Relaxed structures: Hf2Ni4ZnAl

In Hf2Ni4ZnAl, one Al atom in 4 was replaced by Fe, Sn or Pb. All runs used one cell of 32 atoms, in which the atoms and the lattice relaxed.

Hf2Ni4ZnAl (P-3m1), relaxed in PBEsol:
{"group": "P-3m1", "cell": {"a": 4.042, "c": 7.883}, "sites": [["Al", "1b", 0, 0, 0.5], ["Hf", "2d", "1/3", "2/3", 0.7519], ["Ni", "2d", "1/3", "2/3", 0.0867], ["Ni", "2d", "1/3", "2/3", 0.4147], ["Zn", "1a", 0, 0, 0]]}

Fe substituting for Al in Hf2Ni4ZnAl (P-3m1), 1 in 4, spin-polarized, relaxed in PBEsol:
{"group": "P-3m1", "cell": {"a": 8.056, "c": 7.898}, "sites": [["Al", "3f", 0, 0.5, 0.5], ["Fe", "1b", 0, 0, 0.5], ["Hf", "2d", "1/3", "2/3", 0.2471], ["Hf", "6i", 0.1648, 0.3296, 0.7525], ["Ni", "2d", "1/3", "2/3", 0.5844], ["Ni", "2d", "1/3", "2/3", 0.9128], ["Ni", "6i", 0.1647, 0.3294, 0.4176], ["Ni", "6i", 0.167, 0.334, 0.087], ["Zn", "1a", 0, 0, 0], ["Zn", "3e", 0, 0.5, 0]]}

Fe substituting for Al in Hf2Ni4ZnAl (P-3m1), 1 in 4, spin-polarized, relaxed in r2SCAN:
{"group": "P-3m1", "cell": {"a": 8.078, "c": 7.971}, "sites": [["Al", "3f", 0, 0.5, 0.5], ["Fe", "1b", 0, 0, 0.5], ["Hf", "2d", "1/3", "2/3", 0.2471], ["Hf", "6i", 0.1659, 0.3319, 0.7525], ["Ni", "2d", "1/3", "2/3", 0.5838], ["Ni", "2d", "1/3", "2/3", 0.9136], ["Ni", "6i", 0.1652, 0.3304, 0.4163], ["Ni", "6i", 0.1669, 0.3337, 0.0865], ["Zn", "1a", 0, 0, 0], ["Zn", "3e", 0, 0.5, 0]]}

Sn substituting for Al in Hf2Ni4ZnAl (P-3m1), 1 in 4, relaxed in PBEsol:
{"group": "P-3m1", "cell": {"a": 8.133, "c": 7.89}, "sites": [["Al", "3f", 0, 0.5, 0.5], ["Hf", "2d", "1/3", "2/3", 0.7537], ["Hf", "6i", 0.1691, 0.3382, 0.246], ["Ni", "2d", "1/3", "2/3", 0.0866], ["Ni", "2d", "1/3", "2/3", 0.416], ["Ni", "6i", 0.1663, 0.3326, 0.9142], ["Ni", "6i", 0.1711, 0.3423, 0.5891], ["Sn", "1b", 0, 0, 0.5], ["Zn", "1a", 0, 0, 0], ["Zn", "3e", 0, 0.5, 0]]}

Sn substituting for Al in Hf2Ni4ZnAl (P-3m1), 1 in 4, relaxed in r2SCAN:
{"group": "P-3m1", "cell": {"a": 8.149, "c": 7.957}, "sites": [["Al", "3f", 0, 0.5, 0.5], ["Hf", "2d", "1/3", "2/3", 0.247], ["Hf", "6i", 0.1693, 0.3387, 0.7537], ["Ni", "2d", "1/3", "2/3", 0.584], ["Ni", "2d", "1/3", "2/3", 0.9143], ["Ni", "6i", 0.1663, 0.3326, 0.0853], ["Ni", "6i", 0.1711, 0.3423, 0.411], ["Sn", "1b", 0, 0, 0.5], ["Zn", "1a", 0, 0, 0], ["Zn", "3e", 0, 0.5, 0]]}

Pb substituting for Al in Hf2Ni4ZnAl (P-3m1), 1 in 4, relaxed in PBEsol:
{"group": "P-3m1", "cell": {"a": 8.159, "c": 7.886}, "sites": [["Al", "3f", 0, 0.5, 0.5], ["Hf", "2d", "1/3", "2/3", 0.2457], ["Hf", "6i", 0.1702, 0.3405, 0.7549], ["Ni", "2d", "1/3", "2/3", 0.5842], ["Ni", "2d", "1/3", "2/3", 0.9138], ["Ni", "6i", 0.1661, 0.3322, 0.0859], ["Ni", "6i", 0.1733, 0.3466, 0.4095], ["Pb", "1b", 0, 0, 0.5], ["Zn", "1a", 0, 0, 0], ["Zn", "3e", 0, 0.5, 0]]}

Pb substituting for Al in Hf2Ni4ZnAl (P-3m1), 1 in 4, relaxed in r2SCAN:
{"group": "P-3m1", "cell": {"a": 8.175, "c": 7.953}, "sites": [["Al", "3f", 0, 0.5, 0.5], ["Hf", "2d", "1/3", "2/3", 0.2464], ["Hf", "6i", 0.1705, 0.3411, 0.7549], ["Ni", "2d", "1/3", "2/3", 0.5843], ["Ni", "2d", "1/3", "2/3", 0.9148], ["Ni", "6i", 0.1661, 0.3322, 0.0855], ["Ni", "6i", 0.1733, 0.3467, 0.4097], ["Pb", "1b", 0, 0, 0.5], ["Zn", "1a", 0, 0, 0], ["Zn", "3e", 0, 0.5, 0]]}
